Relaxed structures: Ti3MoN2

Films of Ti3MoN2 with (100) faces were cut to different thicknesses. Each has the bulk's composition, and bare surfaces. Indices refer to the conventional cell of the ordered crystal (C2/m). On the tetragonal axes of the simpler crystal in which Ti and Mo aren't told apart, (100) is of the type {001}. The in-plane lattice was held at the bulk's, and all atoms relaxed.

Ti3MoN2 (C2/m), relaxed in PBEsol:
{"group": "C2/m", "cell": {"a": 9.442, "b": 4.187, "c": 8.182, "beta": 116.0}, "sites": [["Mo", "4i", 0.1309, 0, 0.9512], ["N", "4i", 0.1211, 0.5, 0.937], ["N", "4i", 0.125, 0.5, 0.438], ["Ti", "4i", 0.1113, 0.5, 0.6827], ["Ti", "4i", 0.1146, 0.5, 0.1816], ["Ti", "4i", 0.1378, 0, 0.4402]]}

The (100) surface of Ti3MoN2 (C2/m), 4.2 Å film, relaxed in r2SCAN:
12
Lattice="8.1525 0 0 0 4.2599 0 0 0 15.3388" pbc="T T F"
N 5.082 0 6.427
N 1.014 0 6.482
Ti 3.029 0 6.737
Ti 7.125 0 6.752
Mo 0.947 2.13 6.828
Ti 5.063 2.13 6.771
Mo 3.176 2.13 8.511
Ti 1.094 0 8.602
Ti 5.15 0 8.587
Ti 7.213 2.13 8.568
N 3.11 0 8.857
N 7.193 0 8.912

The (100) surface of Ti3MoN2 (C2/m), 4.2 Å film, relaxed in PBEsol:
12
Lattice="8.1822 0 0 0 4.1871 0 0 0 15.3388" pbc="T T F"
N 5.14 0 6.416
N 1.049 0 6.502
Ti 3.101 0 6.705
Ti 5.1 2.094 6.744
Ti 7.174 0 6.774
Mo 1.116 2.094 6.849
Mo 3.023 2.094 8.489
Ti 1.037 0 8.633
Ti 5.146 0 8.565
Ti 7.22 2.094 8.595
N 3.089 0 8.837
N 7.18 0 8.923

The (100) surface of Ti3MoN2 (C2/m), 8.5 Å film, relaxed in r2SCAN:
24
Lattice="8.1525 0 0 0 4.2599 0 0 0 19.5818" pbc="T T F"
N 5.094 0 6.44
N 1.04 0 6.482
Ti 3.065 0 6.738
Ti 7.149 0 6.768
Mo 1.127 2.13 6.823
Ti 5.026 2.13 6.761
Ti 5.117 0 8.634
Mo 3.048 2.13 8.608
Ti 1.046 0 8.659
N 3.07 0 8.783
N 7.157 0 8.768
Ti 7.178 2.13 8.764
Ti 7.159 0 10.818
N 3.114 2.13 10.799
N 7.18 2.13 10.814
Ti 1.067 2.13 10.948
Ti 5.139 2.13 10.923
Mo 3.137 0 10.974
Ti 1.158 0 12.821
Mo 5.057 0 12.759
Ti 3.12 2.13 12.844
Ti 7.188 2.13 12.814
N 1.091 2.13 13.142
N 5.145 2.13 13.1

The (100) surface of Ti3MoN2 (C2/m), 8.5 Å film, relaxed in PBEsol:
24
Lattice="8.1822 0 0 0 4.1871 0 0 0 19.5818" pbc="T T F"
N 1.053 0 6.512
N 5.128 0 6.47
Ti 3.088 0 6.751
Ti 7.189 0 6.784
Mo 1.173 2.094 6.84
Ti 5.044 2.094 6.771
Ti 5.132 0 8.649
Mo 3.034 2.094 8.633
Ti 1.057 0 8.679
N 3.086 0 8.784
N 7.185 0 8.761
Ti 7.211 2.094 8.795
Ti 7.179 0 10.786
N 3.122 2.094 10.798
N 7.204 2.094 10.82
Mo 3.173 0 10.949
Ti 1.075 2.094 10.932
Ti 5.15 2.094 10.903
Mo 5.034 0 12.742
Ti 1.163 0 12.811
Ti 3.12 2.094 12.831
Ti 7.2 2.094 12.798
N 1.08 2.094 13.112
N 5.154 2.094 13.069

The (100) surface of Ti3MoN2 (C2/m), 12.7 Å film, relaxed in r2SCAN:
36
Lattice="8.1525 0 0 0 4.2599 0 0 0 23.8249" pbc="T T F"
N 5.103 0 6.43
N 1.045 0 6.49
Ti 3.077 0 6.731
Ti 5.036 2.13 6.74
Ti 7.151 0 6.769
Mo 1.155 2.13 6.829
Ti 5.11 0 8.631
Mo 3.031 2.13 8.611
Ti 1.042 0 8.664
N 3.07 0 8.766
N 7.159 0 8.758
Ti 7.152 2.13 8.777
Ti 7.119 0 10.788
N 3.109 2.13 10.801
N 7.186 2.13 10.833
Mo 3.177 0 10.936
Ti 5.127 2.13 10.945
Ti 1.078 2.13 10.962
Mo 5.069 0 12.889
Ti 3.119 2.13 12.879
Ti 7.169 2.13 12.863
Ti 1.127 0 13.036
N 1.061 2.13 12.992
N 5.138 2.13 13.024
Ti 1.094 2.13 15.048
N 1.087 0 15.066
N 5.176 0 15.059
Ti 3.137 0 15.194
Ti 7.205 0 15.161
Mo 5.216 2.13 15.214
Mo 7.091 2.13 16.996
Ti 1.095 0 17.056
Ti 5.17 0 17.093
Ti 3.211 2.13 17.085
N 7.201 0 17.335
N 3.144 0 17.395

The (100) surface of Ti3MoN2 (C2/m), 12.7 Å film, relaxed in PBEsol:
36
Lattice="8.1822 0 0 0 4.1871 0 0 0 23.8249" pbc="T T F"
N 1.055 0 6.535
N 5.126 0 6.477
Ti 3.091 0 6.766
Ti 7.183 0 6.796
Ti 5.05 2.094 6.763
Mo 1.173 2.094 6.858
Ti 1.047 0 8.69
Ti 5.126 0 8.661
Mo 3.021 2.094 8.672
N 3.08 0 8.774
N 7.182 0 8.77
Ti 7.195 2.094 8.817
Ti 7.156 0 10.781
N 3.119 2.094 10.83
N 7.209 2.094 10.849
Mo 3.194 0 10.905
Ti 5.144 2.094 10.946
Ti 1.083 2.094 10.967
Mo 5.083 0 12.92
Ti 3.132 2.094 12.878
Ti 7.193 2.094 12.858
Ti 1.121 0 13.044
N 1.068 2.094 12.976
N 5.157 2.094 12.995
Ti 1.082 2.094 15.008
N 1.094 0 15.055
N 5.197 0 15.051
Ti 7.229 0 15.135
Ti 3.151 0 15.164
Mo 5.255 2.094 15.153
Ti 1.094 0 17.029
Mo 7.103 2.094 16.967
Ti 5.185 0 17.059
Ti 3.226 2.094 17.061
N 3.15 0 17.348
N 7.222 0 17.289
